Relaxed structures: FeCoPdNi

In FeCoPdNi, one Fe atom in 8 was replaced by Mn or Zn. All runs used one cell of 32 atoms, in which the atoms and the lattice relaxed.

Mn substituting for Fe in FeCoPdNi (P4mm), 1 in 8, spin-polarized, relaxed in PBEsol:
{"group": "I4mm", "cell": {"a": 7.268, "c": 14.382}, "sites": [["Co", "2a", 0, 0, 0.2577], ["Co", "2a", 0, 0, 0.7596], ["Co", "4b", 0, 0.5, 0.258], ["Co", "8c", 0.25, 0.25, 0.2584], ["Fe", "2a", 0, 0, 0.492], ["Fe", "4b", 0, 0.5, 0.4924], ["Fe", "8c", 0.2457, 0.2457, 0.492], ["Mn", "2a", 0, 0, 0.9916], ["Ni", "8d", 0, 0.25, 0.3726], ["Ni", "8d", 0, 0.2525, 0.8732], ["Pd", "8d", 0, 0.2497, 0.6271], ["Pd", "8d", 0, 0.2505, 0.1263]]}

Zn substituting for Fe in FeCoPdNi (P4mm), 1 in 8, spin-polarized, relaxed in r2SCAN:
{"group": "I4mm", "cell": {"a": 7.373, "c": 14.437}, "sites": [["Co", "2a", 0, 0, 0.2577], ["Co", "2a", 0, 0, 0.7597], ["Co", "4b", 0, 0.5, 0.2569], ["Co", "8c", 0.2494, 0.2494, 0.7597], ["Fe", "2a", 0, 0, 0.4921], ["Fe", "4b", 0, 0.5, 0.4928], ["Fe", "8c", 0.2456, 0.2456, 0.4912], ["Ni", "8d", 0, 0.2502, 0.3728], ["Ni", "8d", 0, 0.2549, 0.8733], ["Pd", "8d", 0, 0.2496, 0.6271], ["Pd", "8d", 0, 0.2507, 0.1258], ["Zn", "2a", 0, 0, 0.9915]]}

Zn substituting for Fe in FeCoPdNi (P4mm), 1 in 8, spin-polarized, relaxed in PBEsol:
{"group": "I4mm", "cell": {"a": 7.27, "c": 14.357}, "sites": [["Co", "2a", 0, 0, 0.2577], ["Co", "2a", 0, 0, 0.7597], ["Co", "4b", 0, 0.5, 0.2576], ["Co", "8c", 0.2496, 0.2496, 0.7586], ["Fe", "2a", 0, 0, 0.4922], ["Fe", "4b", 0, 0.5, 0.4926], ["Fe", "8c", 0.2455, 0.2455, 0.4917], ["Ni", "8d", 0, 0.2498, 0.3729], ["Ni", "8d", 0, 0.2542, 0.8731], ["Pd", "8d", 0, 0.2494, 0.6267], ["Pd", "8d", 0, 0.251, 0.1265], ["Zn", "2a", 0, 0, 0.9922]]}
